Relaxed structures: Ru

The outermost plane of Ru on both faces of a (001) film of Ru was replaced by Co, Cu or Mo. The film has 5 atoms in its cell. They relaxed, at the in-plane lattice that an earlier step gave it.

A (001) film of Ru, about 10 Å thick, relaxed in PBE (Quantum ESPRESSO):
5
Lattice="2.6932 0 0 0 2.6932 0 0 0 20.6188" pbc="T T F"
Ru 1.347 1.347 6.586
Ru 0 0 8.385
Ru 1.347 1.347 10.309
Ru 0 0 12.234
Ru 1.347 1.347 14.033

A (001) film of Ru, about 10 Å thick, with Co for the outermost Ru, spin-polarized, relaxed in PBE (Quantum ESPRESSO):
5
Lattice="2.6932 0 0 0 2.6932 0 0 0 20.4501" pbc="T T F"
Co 1.347 1.347 6.668
Ru 0 0 8.302
Ru 1.347 1.347 10.225
Ru 0 0 12.148
Co 1.347 1.347 13.783

A (001) film of Ru, about 10 Å thick, with Cu for the outermost Ru, relaxed in PBE (Quantum ESPRESSO):
5
Lattice="2.6932 0 0 0 2.6932 0 0 0 20.4501" pbc="T T F"
Cu 1.347 1.347 6.554
Ru 0 0 8.347
Ru 1.347 1.347 10.225
Ru 0 0 12.103
Cu 1.347 1.347 13.896

A (001) film of Ru, about 10 Å thick, with Mo for the outermost Ru, relaxed in PBE (Quantum ESPRESSO):
5
Lattice="2.6932 0 0 0 2.6932 0 0 0 20.4501" pbc="T T F"
Mo 1.347 1.347 6.362
Ru 0 0 8.34
Ru 1.347 1.347 10.225
Ru 0 0 12.11
Mo 1.347 1.347 14.088
